Crystal record: Cs2TeBr5Cl (I4mm)

This crystal was derived from Rb2TeCl6 (Fm-3m) by replacing Rb by Cs, then replacing 83.3% of the Cl by Br in an ordered pattern.

VASP relaxed the cell in PBEsol, with PBE PAW potentials (Cl, Br, Te, Cs_sv), a 450 eV cutoff, Gaussian smearing of 0.02 eV. That geometry also served for r2SCAN (GPAW).

Computing times, on virtual CPUs of a shared server
Method | k-points | One run
PBEsol (VASP) | 5×5×5 | not given
r2SCAN (GPAW) | 5×5×5 | 7.6 min on 4 CPUs
One run is the wall time to compute the 9-atom cell from scratch, at fixed geometry with those k-points, plus any analysis of its bands, orbitals and charges, which differs between methods.

Spin-orbit coupling is left out of the properties listed below, though the crystal holds Te. The formation energy's elemental references include the Br2 molecule.

Tetragonal, I4mm (No. 107), with a = 7.638 Å, c = 10.832 Å
Cl 2a (0, 0, 0.7632)
Br 8c (0.249, 0.249, 0.4983), 2a (0, 0, 0.2482)
Cs 4b (0, 1/2, 0.2486)
Te 2a (0, 0, 0.9984)

Te has 5 Br at 2.71 and 1 Cl at 2.55 Å.

At 0 K, PBEsol finds no imaginary vibration at the zone centre.

Property | PBEsol | r2SCAN
Band gap (eV) | 1.97 | 2.20
Formation energy (eV/atom) | −1.277 | n/a
Volume per atom (Å³) | 35.11 | n/a
Mean static permittivity | 8.6 | n/a
Bulk modulus (GPa) | 11 | n/a
Harmonic-mean electron mass (m_e) | 0.426 | 0.449
Harmonic-mean hole mass (m_e) | n/a | 1.39
Long-wavelength refractive index | 2.02 | n/a
Shear modulus (GPa) | 6 | n/a
Debye temperature from elasticity (K) | 122 | n/a

In PBEsol the gap is indirect; the valence edge is mainly Br p; the conduction edge is mainly Te p and Br p.